Relaxed structures: Sr2AuAsO6

Biaxial strain was applied to Sr2AuAsO6 in the (010) plane. Positive strain is tensile. Indices refer to the conventional cell of the ordered crystal (C2/m). The atoms and the rest of the lattice relaxed, so that the only stress is the imposed one.

Sr2AuAsO6 (C2/m), relaxed in HSE06 (VASP):
{"group": "C2/m", "cell": {"a": 10.647, "b": 5.272, "c": 5.052, "beta": 111.79}, "sites": [["As", "2a", 0, 0, 0], ["Au", "2d", 0, 0.5, 0.5], ["O", "4i", 0.1668, 0, 0.2579], ["O", "8j", 0.0674, 0.2488, 0.8152], ["Sr", "4i", 0.2365, 0.5, 0.2175]]}

Sr2AuAsO6 (C2/m), -1.5% biaxial strain in the (010) plane, relaxed in HSE06 (VASP):
{"group": "C2/m", "cell": {"a": 10.487, "b": 5.336, "c": 4.977, "beta": 111.8}, "sites": [["As", "2a", 0, 0, 0], ["Au", "2d", 0, 0.5, 0.5], ["O", "4i", 0.1695, 0, 0.2577], ["O", "8j", 0.0671, 0.2477, 0.8137], ["Sr", "4i", 0.2356, 0.5, 0.2159]]}

Sr2AuAsO6 (C2/m), -1.5% biaxial strain in the (010) plane, relaxed in PBEsol (VASP):
{"group": "C2/m", "cell": {"a": 10.452, "b": 5.35, "c": 4.964, "beta": 111.22}, "sites": [["As", "2a", 0, 0, 0], ["Au", "2d", 0, 0.5, 0.5], ["O", "4i", 0.1715, 0, 0.2582], ["O", "8j", 0.0705, 0.2486, 0.8149], ["Sr", "4i", 0.2341, 0.5, 0.2171]]}

Sr2AuAsO6 (C2/m), -1.5% biaxial strain in the (010) plane, relaxed in r2SCAN (VASP):
{"group": "C2/m", "cell": {"a": 10.452, "b": 5.359, "c": 4.985, "beta": 111.28}, "sites": [["As", "2a", 0, 0, 0], ["Au", "2d", 0, 0.5, 0.5], ["O", "4i", 0.17, 0, 0.2569], ["O", "8j", 0.0687, 0.2472, 0.815], ["Sr", "4i", 0.2337, 0.5, 0.2171]]}

Sr2AuAsO6 (C2/m), -0.75% biaxial strain in the (010) plane, relaxed in HSE06 (VASP):
{"group": "C2/m", "cell": {"a": 10.566, "b": 5.303, "c": 5.015, "beta": 111.8}, "sites": [["As", "2a", 0, 0, 0], ["Au", "2d", 0, 0.5, 0.5], ["O", "4i", 0.1681, 0, 0.2579], ["O", "8j", 0.0672, 0.2483, 0.8145], ["Sr", "4i", 0.2361, 0.5, 0.2167]]}

Sr2AuAsO6 (C2/m), -0.75% biaxial strain in the (010) plane, relaxed in PBEsol (VASP):
{"group": "C2/m", "cell": {"a": 10.531, "b": 5.315, "c": 5.001, "beta": 111.22}, "sites": [["As", "2a", 0, 0, 0], ["Au", "2d", 0, 0.5, 0.5], ["O", "4i", 0.1702, 0, 0.2585], ["O", "8j", 0.0706, 0.2492, 0.8159], ["Sr", "4i", 0.2347, 0.5, 0.2181]]}

Sr2AuAsO6 (C2/m), -0.75% biaxial strain in the (010) plane, relaxed in r2SCAN (VASP):
{"group": "C2/m", "cell": {"a": 10.531, "b": 5.326, "c": 5.023, "beta": 111.28}, "sites": [["As", "2a", 0, 0, 0], ["Au", "2d", 0, 0.5, 0.5], ["O", "4i", 0.1686, 0, 0.2571], ["O", "8j", 0.0689, 0.2478, 0.816], ["Sr", "4i", 0.2342, 0.5, 0.218]]}

Sr2AuAsO6 (C2/m), +0.75% biaxial strain in the (010) plane, relaxed in HSE06 (VASP):
{"group": "C2/m", "cell": {"a": 10.726, "b": 5.242, "c": 5.091, "beta": 111.8}, "sites": [["As", "2a", 0, 0, 0], ["Au", "2d", 0, 0.5, 0.5], ["O", "4i", 0.1656, 0, 0.2578], ["O", "8j", 0.0675, 0.2493, 0.8159], ["Sr", "4i", 0.237, 0.5, 0.2182]]}

Sr2AuAsO6 (C2/m), +0.75% biaxial strain in the (010) plane, relaxed in PBEsol (VASP):
{"group": "C2/m", "cell": {"a": 10.69, "b": 5.249, "c": 5.077, "beta": 111.22}, "sites": [["As", "2a", 0, 0, 0], ["Au", "2d", 0, 0.5, 0.5], ["O", "4i", 0.1676, 0, 0.2588], ["O", "8j", 0.0709, 0.2503, 0.8174], ["Sr", "4i", 0.2357, 0.5, 0.2197]]}

Sr2AuAsO6 (C2/m), +0.75% biaxial strain in the (010) plane, relaxed in r2SCAN (VASP):
{"group": "C2/m", "cell": {"a": 10.691, "b": 5.262, "c": 5.099, "beta": 111.28}, "sites": [["As", "2a", 0, 0, 0], ["Au", "2d", 0, 0.5, 0.5], ["O", "4i", 0.1661, 0, 0.2573], ["O", "8j", 0.0692, 0.2489, 0.8177], ["Sr", "4i", 0.2352, 0.5, 0.2195]]}

Sr2AuAsO6 (C2/m), +1.5% biaxial strain in the (010) plane, relaxed in HSE06 (VASP):
{"group": "C2/m", "cell": {"a": 10.806, "b": 5.213, "c": 5.129, "beta": 111.8}, "sites": [["As", "2a", 0, 0, 0], ["Au", "2d", 0, 0.5, 0.5], ["O", "4i", 0.1644, 0, 0.2576], ["O", "8j", 0.0676, 0.2497, 0.8165], ["Sr", "4i", 0.2374, 0.5, 0.2189]]}

Sr2AuAsO6 (C2/m), +1.5% biaxial strain in the (010) plane, relaxed in PBEsol (VASP):
{"group": "C2/m", "cell": {"a": 10.77, "b": 5.218, "c": 5.115, "beta": 111.22}, "sites": [["As", "2a", 0, 0, 0], ["Au", "2d", 0, 0.5, 0.5], ["O", "4i", 0.1664, 0, 0.2588], ["O", "8j", 0.0709, 0.2508, 0.8181], ["Sr", "4i", 0.2362, 0.5, 0.2204]]}

Sr2AuAsO6 (C2/m), +1.5% biaxial strain in the (010) plane, relaxed in r2SCAN (VASP):
{"group": "C2/m", "cell": {"a": 10.77, "b": 5.232, "c": 5.137, "beta": 111.28}, "sites": [["As", "2a", 0, 0, 0], ["Au", "2d", 0, 0.5, 0.5], ["O", "4i", 0.1648, 0, 0.2573], ["O", "8j", 0.0693, 0.2494, 0.8184], ["Sr", "4i", 0.2357, 0.5, 0.2202]]}

Sr2AuAsO6 (C2/m), +1.5% biaxial strain in the (010) plane, other dimensions held, relaxed in HSE06 (VASP):
{"group": "C2/m", "cell": {"a": 10.806, "b": 5.272, "c": 5.129, "beta": 111.8}, "sites": [["As", "2a", 0, 0, 0], ["Au", "2d", 0, 0.5, 0.5], ["O", "4i", 0.1644, 0, 0.2563], ["O", "8j", 0.0673, 0.2496, 0.8157], ["Sr", "4i", 0.2375, 0.5, 0.2177]]}

Sr2AuAsO6 (C2/m), +1.5% biaxial strain in the (010) plane, other dimensions held, relaxed in PBEsol (VASP):
{"group": "C2/m", "cell": {"a": 10.77, "b": 5.281, "c": 5.115, "beta": 111.22}, "sites": [["As", "2a", 0, 0, 0], ["Au", "2d", 0, 0.5, 0.5], ["O", "4i", 0.1665, 0, 0.2573], ["O", "8j", 0.0707, 0.2507, 0.8172], ["Sr", "4i", 0.2362, 0.5, 0.2191]]}

Sr2AuAsO6 (C2/m), +1.5% biaxial strain in the (010) plane, other dimensions held, relaxed in r2SCAN (VASP):
{"group": "C2/m", "cell": {"a": 10.77, "b": 5.293, "c": 5.137, "beta": 111.28}, "sites": [["As", "2a", 0, 0, 0], ["Au", "2d", 0, 0.5, 0.5], ["O", "4i", 0.1649, 0, 0.2559], ["O", "8j", 0.069, 0.2493, 0.8176], ["Sr", "4i", 0.2357, 0.5, 0.2189]]}
